Ni4ZnPb (P-6m2)

The starting structure is that of Ni2In (P6_3/mmc), with In replaced by equal parts of Zn and Pb in one ordered arrangement.

Our DFT code relaxed the cell in PBE, with our DFT code's soft PAW datasets, plane waves to 420 eV, Gaussian smearing of 0.1 eV. A copy was also relaxed with the machine-learned potential PET-OMat-S.

Computing times, on virtual CPUs of a shared Intel Xeon (Granite Rapids) server
Method | k-points | One run
PBE (our DFT code) | 10×10×7 | 58 s on 1 CPU
r2SCAN (VASP) | 10×10×7 | not given
PET-OMat-S | n/a | under 1 s on 1 CPU
One run is the wall time to compute the 6-atom cell from scratch, at fixed geometry with those k-points, plus any analysis of its bands, orbitals and charges, which differs between methods.

A machine-learned potential finds that this structure, once disturbed, distorts and gains at least 49 meV per atom. The density of states is a broadened average over interpolated bands, and can be 20% or more from the value at the Fermi level itself. The orbitals' densities at the program's own Fermi level add up to more than the PBE density of states. Two such values in three are over 10% too low, and some by half. The properties listed below are for a state with no moment on Ni.

The crystal is hexagonal (P-6m2). Its primitive cell in extended XYZ format, in Å:
6
Lattice="4.2517 0 0 -2.1259 3.6821 0 0 0 5.2184" pbc="T T T"
Ni 0 0 1.224
Ni 0 0 3.994
Ni 2.126 1.227 2.609
Ni 0 2.455 0
Zn 2.126 1.227 0
Pb 0 2.455 2.609

Formation energy (eV/atom): PBE gives 0.114, PET-OMat-S gives 0.112
Volume per atom (Å³): PBE gives 13.62, PET-OMat-S gives 13.49
Bulk modulus (GPa): PET-OMat-S gives 137
Density of states at E_F (states/eV per atom): PBE gives 0.68

It has no band gap in PBE, and the states at the Fermi level are mainly Ni d.

At 0 K, PET-OMat-S finds it unstable, with imaginary vibration at the zone centre (down to 68i cm⁻¹). In PBE it is unstable against its elements.